Relaxed structures: Y2Au2Si3

One point defect at a time was put into Y2Au2Si3: Si vacancy (6-fold site); Si vacancy (3-fold site); Au-on-Si antisite (3-fold site). The perfect cell has 28 atoms. Its lattice was held, and the atoms relaxed.

Y2Au2Si3 (P21/m), relaxed in r2SCAN:
{"group": "P2_1/m", "cell": {"a": 4.281, "b": 6.892, "c": 9.283, "beta": 103.33}, "sites": [["Au", "4f", 0.3156, 0.549, 0.631], ["Si", "2e", 0.2231, 0.25, 0.4465], ["Si", "4f", 0.4427, 0.0772, 0.8867], ["Y", "2e", 0.0506, 0.25, 0.1014], ["Y", "2e", 0.1528, 0.75, 0.3055]]}

Y2Au2Si3 (P21/m), relaxed in PBEsol:
{"group": "P2_1/m", "cell": {"a": 4.229, "b": 6.856, "c": 9.215, "beta": 103.26}, "sites": [["Au", "4f", 0.3148, 0.5494, 0.6294], ["Si", "2e", 0.2234, 0.25, 0.447], ["Si", "4f", 0.4423, 0.0765, 0.8858], ["Y", "2e", 0.0506, 0.25, 0.1013], ["Y", "2e", 0.1519, 0.75, 0.3037]]}

A neutral Si vacancy (6-fold site) in Y2Au2Si3 (P21/m), 28-atom cell, relaxed in r2SCAN:
27
Lattice="-4.2814 0 6.8919 -4.2814 0 -6.8919 -2.1407 -9.033 0" pbc="T T T"
Si -4.284 -4.035 -5.182
Y -4.281 -0.93 -5.163
Y -6.42 -6.243 -5.099
Au -6.424 -3.385 -3.702
Au -4.147 -5.633 -3.102
Si -6.437 -1.034 -2.911
Si -2.127 -1.031 -2.913
Y -6.423 -8.117 -1.723
Si -6.409 -5.08 -1.723
Y -4.23 -2.829 -1.723
Si -6.437 -1.034 -0.535
Si -2.127 -1.031 -0.533
Au -8.69 -5.667 -0.349
Au -4.147 -5.633 -0.344
Au -6.424 -3.385 0.256
Au -2.149 -3.304 0.413
Si -8.579 -8.006 0.536
Si -4.266 -7.989 0.514
Y -6.42 -6.243 1.653
Si -4.284 -4.035 1.736
Y -4.281 -0.93 1.717
Si -8.548 -7.989 2.932
Si -4.298 -8.006 2.91
Au -6.431 -3.304 3.033
Au -4.408 -5.667 3.795
Y -6.412 -8.059 5.169
Y -4.342 -2.869 5.169

A neutral Si vacancy (6-fold site) in Y2Au2Si3 (P21/m), 28-atom cell, relaxed in PBEsol:
27
Lattice="-4.2285 0 6.8559 -4.2285 0 -6.8559 -2.1143 -8.9693 0" pbc="T T T"
Si -4.23 -4.005 -5.151
Y -6.342 -6.218 -5.074
Y -4.228 -0.925 -5.134
Au -6.341 -3.354 -3.713
Au -4.109 -5.578 -3.085
Si -6.358 -1.028 -2.902
Si -2.1 -1.044 -2.908
Y -6.341 -8.058 -1.714
Si -6.334 -5.026 -1.714
Y -4.187 -2.785 -1.714
Si -6.358 -1.028 -0.526
Si -2.1 -1.044 -0.52
Au -8.575 -5.599 -0.347
Au -4.109 -5.578 -0.343
Au -6.341 -3.354 0.285
Au -2.119 -3.348 0.371
Si -8.476 -7.932 0.524
Si -4.212 -7.926 0.507
Y -6.342 -6.218 1.646
Si -4.23 -4.005 1.723
Y -4.228 -0.925 1.706
Si -8.441 -7.926 2.921
Si -4.247 -7.932 2.904
Au -6.347 -3.348 3.057
Au -4.347 -5.599 3.775
Y -6.338 -8.01 5.142
Y -4.274 -2.82 5.142

A neutral Si vacancy (3-fold site) in Y2Au2Si3 (P21/m), 28-atom cell, relaxed in r2SCAN:
27
Lattice="-4.2814 0 6.8919 -4.2814 0 -6.8919 -2.1407 -9.033 0" pbc="T T T"
Si -4.262 -4.042 -5.152
Y -4.308 -0.938 -5.209
Y -6.377 -6.253 -5.135
Au -6.391 -3.374 -3.717
Au -4.241 -5.847 -3.097
Si -6.434 -1.013 -2.913
Y -6.436 -8.07 -1.704
Si -6.408 -5.011 -1.707
Y -4.218 -2.772 -1.728
Si -2.138 -0.939 -0.686
Si -6.425 -1.003 -0.534
Au -8.589 -5.737 -0.403
Au -4.255 -5.716 -0.32
Au -6.427 -3.33 0.312
Au -2.135 -3.238 0.411
Si -8.569 -8.015 0.589
Si -4.272 -8.038 0.569
Y -6.465 -6.266 1.706
Si -4.299 -4.001 1.718
Y -4.257 -0.924 1.68
Si -4.28 -7.979 2.938
Si -8.571 -8.292 2.985
Au -6.439 -3.211 3.103
Au -4.322 -5.643 3.728
Y -4.344 -2.759 5.143
Y -6.411 -8.073 5.18
Si -6.435 -4.947 5.161

A neutral Si vacancy (3-fold site) in Y2Au2Si3 (P21/m), 28-atom cell, relaxed in PBEsol:
27
Lattice="-4.2285 0 6.8559 -4.2285 0 -6.8559 -2.1143 -8.9693 0" pbc="T T T"
Y -4.267 -0.935 -5.186
Y -6.299 -6.228 -5.088
Si -4.211 -4.028 -5.096
Au -6.318 -3.337 -3.73
Au -4.192 -5.816 -3.06
Si -6.351 -1.006 -2.898
Y -6.374 -8.011 -1.686
Si -6.326 -4.976 -1.73
Y -4.174 -2.732 -1.739
Si -2.112 -0.935 -0.716
Si -6.347 -1.01 -0.518
Au -8.483 -5.658 -0.371
Au -4.198 -5.636 -0.299
Au -6.354 -3.349 0.291
Au -2.106 -3.244 0.377
Si -4.218 -7.969 0.548
Si -8.463 -7.953 0.602
Y -6.383 -6.239 1.721
Si -4.247 -3.974 1.73
Y -4.191 -0.919 1.664
Si -4.229 -7.923 2.918
Si -8.463 -8.274 3.01
Au -6.36 -3.167 3.064
Au -4.263 -5.61 3.737
Si -6.357 -4.893 5.101
Y -4.284 -2.718 5.093
Y -6.313 -8.005 5.165

A neutral Au-on-Si antisite (3-fold site) in Y2Au2Si3 (P21/m), 28-atom cell, relaxed in r2SCAN:
28
Lattice="-4.2814 0 6.8919 -4.2814 0 -6.8919 -2.1407 -9.033 0" pbc="T T T"
Si -4.268 -4.035 -5.26
Y -6.422 -6.247 -5.228
Y -4.293 -0.911 -5.185
Au -6.407 -3.403 -3.687
Au -4.287 -5.653 -3.185
Si -6.422 -1.027 -2.917
Au -2.142 -0.975 -2.921
Y -6.453 -8.066 -1.722
Y -4.257 -2.779 -1.674
Si -6.412 -4.98 -1.647
Si -6.42 -0.992 -0.54
Si -2.141 -1.02 -0.509
Au -4.285 -5.798 -0.419
Au -8.556 -5.727 -0.415
Au -6.411 -3.236 0.42
Si -8.567 -7.991 0.508
Au -2.152 -3.268 0.459
Si -4.28 -8.045 0.557
Y -6.423 -6.272 1.646
Si -4.295 -4.057 1.644
Y -4.273 -0.919 1.705
Si -8.562 -7.964 2.849
Si -4.288 -7.992 2.921
Au -6.432 -3.594 3.189
Au -4.274 -5.652 3.717
Y -6.391 -8.083 5.181
Y -4.304 -2.776 5.214
Si -6.431 -4.999 5.3

A neutral Au-on-Si antisite (3-fold site) in Y2Au2Si3 (P21/m), 28-atom cell, relaxed in PBEsol:
28
Lattice="-4.2285 0 6.8559 -4.2285 0 -6.8559 -2.1143 -8.9693 0" pbc="T T T"
Y -6.342 -6.219 -5.194
Si -4.217 -4.01 -5.223
Y -4.244 -0.903 -5.164
Au -6.334 -3.391 -3.684
Au -4.234 -5.599 -3.154
Si -6.342 -1.03 -2.912
Au -2.115 -0.982 -2.916
Y -6.375 -8.007 -1.712
Y -4.211 -2.747 -1.672
Si -6.334 -4.941 -1.634
Si -6.34 -0.992 -0.537
Si -2.115 -1.019 -0.512
Au -8.45 -5.676 -0.404
Au -4.232 -5.739 -0.407
Au -2.122 -3.26 0.444
Au -6.335 -3.229 0.413
Si -4.226 -7.98 0.549
Si -8.462 -7.931 0.509
Y -6.343 -6.242 1.646
Si -4.24 -4.031 1.638
Y -4.217 -0.91 1.691
Si -8.456 -7.901 2.848
Si -4.234 -7.928 2.911
Au -6.349 -3.576 3.162
Au -4.221 -5.601 3.71
Y -6.31 -8.024 5.155
Y -4.245 -2.743 5.181
Si -6.35 -4.96 5.27
